TiIr3O8 (C2/m)

The starting structure is that of IrO2 (P4_2/mnm), with 1/4 of the Ir replaced by Ti in one ordered arrangement.

We optimised the atoms and lattice with plane-wave PBEsol in Quantum ESPRESSO, keeping the symmetry. For comparison we relaxed it with the machine-learned potential SevenNet-l3i5.

Computing times, on virtual CPUs of a shared server
Method | k-points | One run
PBEsol (Quantum ESPRESSO) | 6×6×7 | 2.8 min on 8 CPUs
r2SCAN+rVV10 (VASP) | 6×6×7 | not given
SevenNet-l3i5 | n/a | under 1 s on 1 CPU
One run is the wall time to compute the 12-atom cell from scratch, at fixed geometry with those k-points, plus any analysis of its bands, orbitals and charges, which differs between methods.

The density of states is a broadened average over interpolated bands, and can be 20% or more from the value at the Fermi level itself. The k-mesh alone can make changes of about 3% in the density of states, so its trend here is hardly resolved.

The crystal is monoclinic, C2/m (No. 12), with a = 9.039 Å, b = 6.189 Å, c = 4.532 Å, β = 90.3°. Its sites are O 4i (0.654, 0, 0.306), 8j (0.402, 0.244, 0.194), 4i (0.152, 0, 0.309); Ti 2b (0, 1/2, 0); Ir 4f (1/4, 1/4, 1/2), 2a (0, 0, 0).

Property | PBEsol | SevenNet-l3i5
Formation energy (eV/atom) | −1.411 | −1.307
Volume per atom (Å³) | 10.56 | 10.97
Bulk modulus (GPa) | n/a | 232
Density of states within 0.4 eV of E_F (states/eV per atom) | 0.41 | n/a

It has no band gap in PBEsol, and the states at the Fermi level are mainly Ir d and O p.

At 0 K, SevenNet-l3i5 finds no imaginary vibration in a supercell of 24 atoms.